Relaxed structures: Mg3Ir

In Mg3Ir, every Ir atom was replaced by Sc or Au. Each began in the structure of Mg3Ir, and the atoms and the lattice relaxed within its symmetry.

Mg3Ir (P63/mmc), unstable to distortion according to a learned potential, relaxed in r2SCAN (VASP):
{"group": "P6_3/mmc", "cell": {"a": 4.544, "c": 8.204}, "sites": [["Ir", "2c", "1/3", "2/3", 0.25], ["Mg", "2b", 0, 0, 0.25], ["Mg", "4f", "1/3", "2/3", 0.5779]]}

Mg3Ir (P63/mmc), unstable to distortion according to a learned potential, relaxed in PBE (VASP):
{"group": "P6_3/mmc", "cell": {"a": 4.579, "c": 8.273}, "sites": [["Ir", "2c", "1/3", "2/3", 0.25], ["Mg", "2b", 0, 0, 0.25], ["Mg", "4f", "1/3", "2/3", 0.5778]]}

Mg3Sc (P63/mmc), unstable to distortion according to a learned potential, relaxed in r2SCAN (VASP):
{"group": "P6_3/mmc", "cell": {"a": 5.102, "c": 9.104}, "sites": [["Mg", "2b", 0, 0, 0.25], ["Mg", "4f", "1/3", "2/3", 0.5892], ["Sc", "2c", "1/3", "2/3", 0.25]]}

Mg3Sc (P63/mmc), unstable to distortion according to a learned potential, relaxed in PBE (VASP):
{"group": "P6_3/mmc", "cell": {"a": 5.114, "c": 9.106}, "sites": [["Mg", "2b", 0, 0, 0.25], ["Mg", "4f", "1/3", "2/3", 0.5885], ["Sc", "2c", "1/3", "2/3", 0.25]]}

Mg3Au (P63/mmc), relaxed in r2SCAN (VASP):
{"group": "P6_3/mmc", "cell": {"a": 4.667, "c": 8.443}, "sites": [["Au", "2c", "1/3", "2/3", 0.25], ["Mg", "2b", 0, 0, 0.25], ["Mg", "4f", "1/3", "2/3", 0.5772]]}

Mg3Au (P63/mmc), held on the lattice of Mg3Ir, relaxed in r2SCAN (VASP):
{"group": "P6_3/mmc", "cell": {"a": 4.544, "c": 8.205}, "sites": [["Au", "2c", "1/3", "2/3", 0.25], ["Mg", "2b", 0, 0, 0.25], ["Mg", "4f", "1/3", "2/3", 0.5775]]}

Mg3Au (P63/mmc), held on the lattice of Mg3Ir, relaxed in PBE (VASP):
{"group": "P6_3/mmc", "cell": {"a": 4.579, "c": 8.273}, "sites": [["Au", "2c", "1/3", "2/3", 0.25], ["Mg", "2b", 0, 0, 0.25], ["Mg", "4f", "1/3", "2/3", 0.5774]]}
